Relaxed structures: RuPd2Co3Si3

In RuPd2Co3Si3, every Ru atom was replaced by Mo or Pt. Each began in the structure of RuPd2Co3Si3, and the atoms and the lattice relaxed within its symmetry.

RuPd2Co3Si3 (Amm2), spin-polarized, relaxed in PBEsol (GPAW):
{"group": "Amm2", "cell": {"a": 3.658, "b": 10.051, "c": 5.963}, "sites": [["Co", "2a", 0, 0, 0.7552], ["Co", "4d", 0, 0.1253, 0.1225], ["Pd", "4e", 0.5, 0.2043, 0.7932], ["Ru", "2b", 0.5, 0, 0.412], ["Si", "2b", 0.5, 0, 0.0119], ["Si", "4d", 0, 0.1629, 0.4947]]}
